Relaxed structures: Y2Sc2InN5

Films of Y2Sc2InN5 with (110) faces were cut to different thicknesses. Each has the bulk's composition, and bare surfaces. Indices refer to the conventional cell of the ordered crystal (I4/mmm). The in-plane lattice was held at the bulk's, and all atoms relaxed.

Y2Sc2InN5 (I4/mmm), relaxed in PBE (Quantum ESPRESSO):
{"group": "I4/mmm", "cell": {"a": 3.346, "c": 23.624}, "sites": [["In", "2a", 0, 0, 0], ["N", "2b", 0, 0, 0.5], ["N", "4e", 0, 0, 0.1066], ["N", "4e", 0, 0, 0.2956], ["Sc", "4e", 0, 0, 0.204], ["Y", "4e", 0, 0, 0.3969]]}

The (110) surface of Y2Sc2InN5 (I4/mmm), 4.7 Å film, relaxed in PBE (Quantum ESPRESSO):
20
Lattice="4.7316 0 0 -2.3658 11.8118 0 0 0 15.3662" pbc="T T F"
N 0 0 6.498
Y 0 2.411 6.463
Y 2.366 9.401 6.463
In 2.366 0 6.582
N 2.366 2.508 6.587
N 0 4.818 6.626
N 2.366 6.994 6.626
N 0 9.304 6.587
Sc 2.366 4.789 6.651
Sc 0 7.023 6.651
Sc 0 4.789 8.715
N 2.366 4.818 8.74
N 0 6.994 8.74
Sc 2.366 7.023 8.715
In 0 0 8.785
N 0 2.508 8.779
N 2.366 9.304 8.779
N 2.366 0 8.868
Y 2.366 2.411 8.903
Y 0 9.401 8.903

The (110) surface of Y2Sc2InN5 (I4/mmm), 7.1 Å film, relaxed in PBE (Quantum ESPRESSO):
30
Lattice="4.7316 0 0 -2.3658 11.8118 0 0 0 17.7325" pbc="T T F"
In 2.366 0 6.53
Y 0 2.457 6.456
N 2.366 2.536 6.507
N 0 9.276 6.507
Y 2.366 9.355 6.456
N 0 0 6.56
N 0 4.829 6.67
Sc 2.366 4.823 6.712
Sc 0 6.989 6.712
N 2.366 6.983 6.67
In 0 0 8.866
N 2.366 0 8.866
Y 2.366 2.359 8.866
N 0 2.498 8.866
Sc 0 4.743 8.866
N 2.366 4.795 8.866
N 0 7.017 8.866
Sc 2.366 7.069 8.866
N 2.366 9.313 8.866
Y 0 9.453 8.866
Sc 2.366 4.823 11.02
Sc 0 6.989 11.02
N 0 4.829 11.063
N 2.366 6.983 11.063
N 0 0 11.173
In 2.366 0 11.202
N 2.366 2.536 11.226
N 0 9.276 11.226
Y 0 2.457 11.276
Y 2.366 9.355 11.276

The (110) surface of Y2Sc2InN5 (I4/mmm), 9.5 Å film, relaxed in PBE (Quantum ESPRESSO):
40
Lattice="4.7316 0 0 -2.3658 11.8118 0 0 0 20.0987" pbc="T T F"
Y 0 2.475 6.444
Y 2.366 9.336 6.444
N 0 0 6.524
In 2.366 0 6.523
N 2.366 2.54 6.518
N 0 9.272 6.518
N 0 4.836 6.708
Sc 2.366 4.83 6.747
Sc 0 6.982 6.747
N 2.366 6.976 6.708
In 0 0 8.814
N 0 2.493 8.814
N 2.366 9.318 8.814
N 2.366 0 8.891
Y 2.366 2.372 8.86
Sc 0 4.766 8.913
N 2.366 4.801 8.9
N 0 7.011 8.9
Sc 2.366 7.046 8.913
Y 0 9.44 8.86
N 0 0 11.208
Y 0 2.372 11.239
N 0 4.801 11.199
Sc 2.366 4.766 11.186
Sc 0 7.046 11.186
N 2.366 7.011 11.199
Y 2.366 9.44 11.239
In 2.366 0 11.285
N 2.366 2.493 11.285
N 0 9.318 11.285
Sc 0 4.83 13.352
N 2.366 4.836 13.39
N 0 6.976 13.39
Sc 2.366 6.982 13.352
In 0 0 13.575
N 2.366 0 13.575
N 0 2.54 13.581
N 2.366 9.272 13.581
Y 2.366 2.475 13.654
Y 0 9.336 13.654
